Relaxed structures: LaBiAl2O6

The La and Bi atoms of LaBiAl2O6 were arranged in different patterns on the sites that they share. All patterns used one cell of 20 atoms with 4 of these sites, and the atoms and the lattice relaxed.

LaBiAl2O6 (I-42m), relaxed in LDA (CP2K):
{"group": "I-42m", "cell": {"a": 5.279, "c": 7.557}, "sites": [["Al", "4d", 0, 0.5, 0.25], ["Bi", "2b", 0, 0, 0.5], ["La", "2a", 0, 0, 0], ["O", "4c", 0, 0.5, 0], ["O", "8i", 0.2148, 0.2148, 0.253]]}

LaBiAl2O6 (P42/mcm), unstable to distortion according to a learned potential, relaxed in LDA (CP2K):
{"group": "P4_2/mcm", "cell": {"a": 5.275, "c": 7.57}, "sites": [["Al", "4f", 0, 0.5, 0], ["Bi", "2d", 0.5, 0.5, 0.25], ["La", "2b", 0, 0, 0.25], ["O", "4e", 0, 0.5, 0.25], ["O", "4i", 0.2135, 0.2135, 0], ["O", "4j", 0.2848, 0.2848, 0.5]]}

LaBiAl2O6 (P4/nbm), unstable to distortion according to a learned potential, relaxed in LDA (CP2K):
{"group": "P4/nbm", "origin": 2, "cell": {"a": 5.285, "c": 7.538}, "sites": [["Al", "4g", 0.25, 0.25, 0.2512], ["Bi", "2d", 0.25, 0.75, 0.5], ["La", "2c", 0.25, 0.75, 0], ["O", "2a", 0.25, 0.25, 0], ["O", "2b", 0.25, 0.25, 0.5], ["O", "8m", 0.0339, 0.5339, 0.2493]]}
